Relaxed structures: YScN2

In YScN2, one Y atom in 9 (site 1 of 3) was replaced by Zr, Hf or Pb. All runs used one cell of 36 atoms, in which the atoms and the lattice relaxed.

YScN2 (P3m1), relaxed in LDA (VASP):
{"group": "P3m1", "cell": {"a": 3.276, "c": 16.047}, "sites": [["N", "1a", 0, 0, 0.2414], ["N", "1a", 0, 0, 0.7518], ["N", "1b", "1/3", "2/3", 0.0848], ["N", "1b", "1/3", "2/3", 0.5955], ["N", "1c", "2/3", "1/3", 0.4185], ["N", "1c", "2/3", "1/3", 0.9081], ["Sc", "1b", "1/3", "2/3", 0.8297], ["Sc", "1c", "2/3", "1/3", 0.1632], ["Sc", "1c", "2/3", "1/3", 0.6738], ["Y", "1a", 0, 0, 0.5071], ["Y", "1a", 0, 0, 0.9965], ["Y", "1b", "1/3", "2/3", 0.3298]]}

Zr substituting for Y (site 1 of 3) in YScN2 (P3m1), 1 in 9, relaxed in LDA (VASP):
{"group": "P31m", "cell": {"a": 5.659, "c": 15.963}, "sites": [["N", "1a", 0, 0, 0.2391], ["N", "1a", 0, 0, 0.7542], ["N", "2b", "1/3", "2/3", 0.2383], ["N", "2b", "1/3", "2/3", 0.7548], ["N", "3c", 0, 0.3192, 0.9125], ["N", "3c", 0, 0.3323, 0.4177], ["N", "3c", 0, 0.6674, 0.5966], ["N", "3c", 0, 0.6808, 0.0804], ["Sc", "3c", 0, 0.3316, 0.1623], ["Sc", "3c", 0, 0.3337, 0.6742], ["Sc", "3c", 0, 0.6687, 0.8305], ["Y", "1a", 0, 0, 0.507], ["Y", "2b", "1/3", "2/3", 0.5071], ["Y", "2b", "1/3", "2/3", 0.9964], ["Y", "3c", 0, 0.6662, 0.3293], ["Zr", "1a", 0, 0, 0.9965]]}

Hf substituting for Y (site 1 of 3) in YScN2 (P3m1), 1 in 9, relaxed in LDA (VASP):
{"group": "P31m", "cell": {"a": 5.655, "c": 15.948}, "sites": [["Hf", "1a", 0, 0, 0.9965], ["N", "1a", 0, 0, 0.2388], ["N", "1a", 0, 0, 0.7545], ["N", "2b", "1/3", "2/3", 0.2376], ["N", "2b", "1/3", "2/3", 0.7554], ["N", "3c", 0, 0.3163, 0.9134], ["N", "3c", 0, 0.3322, 0.4175], ["N", "3c", 0, 0.6674, 0.5968], ["N", "3c", 0, 0.6837, 0.0795], ["Sc", "3c", 0, 0.3311, 0.162], ["Sc", "3c", 0, 0.3338, 0.6743], ["Sc", "3c", 0, 0.6692, 0.8307], ["Y", "1a", 0, 0, 0.507], ["Y", "2b", "1/3", "2/3", 0.507], ["Y", "2b", "1/3", "2/3", 0.9964], ["Y", "3c", 0, 0.6661, 0.3292]]}

Pb substituting for Y (site 1 of 3) in YScN2 (P3m1), 1 in 9, spin-polarized, relaxed in LDA (VASP):
{"group": "P31m", "cell": {"a": 5.673, "c": 16.107}, "sites": [["N", "1a", 0, 0, 0.2406], ["N", "1a", 0, 0, 0.7527], ["N", "2b", "1/3", "2/3", 0.2422], ["N", "2b", "1/3", "2/3", 0.751], ["N", "3c", 0, 0.3334, 0.4185], ["N", "3c", 0, 0.3437, 0.9057], ["N", "3c", 0, 0.656, 0.0873], ["N", "3c", 0, 0.6668, 0.5953], ["Pb", "1a", 0, 0, 0.9967], ["Sc", "3c", 0, 0.3332, 0.1648], ["Sc", "3c", 0, 0.3344, 0.6727], ["Sc", "3c", 0, 0.6672, 0.828], ["Y", "1a", 0, 0, 0.5071], ["Y", "2b", "1/3", "2/3", 0.507], ["Y", "2b", "1/3", "2/3", 0.9964], ["Y", "3c", 0, 0.6664, 0.3308]]}
